Orthorhombic Cu3Ta13 from first principles

Cu3Ta13 was modelled from Ti3Mo13 (Amm2) by replacing Ti by Cu, then replacing Mo by Ta.

Method
r2SCAN: meta-GGA DFT (our DFT code), gave the structure
HSE06: hybrid DFT (our DFT code), relaxed for itself
PET-MAD-S 1.6: machine-learned potential, relaxed for itself

Computing times, on virtual CPUs of a shared AMD EPYC server
Method | k-points | One run
r2SCAN (our DFT code) | 5×5×5 | 2.7 min on 1 CPU
r2SCAN (VASP) | 5×5×5 | not given
TM (VASP) | 5×5×5 | not given
r2SCAN+SOC (our DFT code) | 5×5×5 | 2 min on 4 CPUs
HISS (our DFT code) | 5×5×5 | 99 s on 8 CPUs
HSE06 (our DFT code) | 5×5×5 | 1.7 min on 8 CPUs
PET-MAD-S 1.6 | n/a | under 1 s on 1 CPU
One run is the wall time to compute the 16-atom cell from scratch, at fixed geometry with those k-points, plus any analysis of its bands, orbitals and charges, which differs between methods.

HSE06 tends to make a metal's bands too wide and its moments too large, so a GGA is often nearer to measurement. The density of states is a broadened average over interpolated bands, and can be 20% or more from the value at the Fermi level itself.

Structure
The crystal is orthorhombic (Amm2). Its primitive cell in POSCAR format:
Cu3Ta13
1.0
6.615 0 0
0 4.5152 -4.5517
0 4.5152 4.5517
Cu Ta
3 13
Direct
0 0.9893 0.9893
0.2441 0.75 0.75
0.7559 0.75 0.75
0 0.4922 0.4922
0.5 0.9902 0.9902
0.5 0.5089 0.5089
0.2479 0.2436 0.2436
0.7521 0.2436 0.2436
0 0.9903 0.508
0 0.508 0.9903
0.5 0.9974 0.4963
0.5 0.4963 0.9974
0.2485 0.2442 0.7469
0.7515 0.7469 0.2442
0.7515 0.2442 0.7469
0.2485 0.7469 0.2442

Properties
Property | Method and value
Formation energy (eV/atom) | r2SCAN gives 0.102, HSE06 gives 0.108, PET-MAD-S 1.6 gives 0.092
Volume per atom (Å³) | r2SCAN gives 16.99, HSE06 gives 17.12, PET-MAD-S 1.6 gives 16.93
Bulk modulus (GPa) | PET-MAD-S 1.6 gives 168
Density of states within 0.4 eV of E_F (states/eV per atom) | r2SCAN gives 0.86, HSE06 gives 0.71

It has no band gap in r2SCAN, and the states at the Fermi level are mainly Ta d. It has none in HISS or HSE06 either.

Stability
At 0 K, PET-MAD-S 1.6 finds no imaginary vibration at the zone centre. In r2SCAN it is unstable against its elements.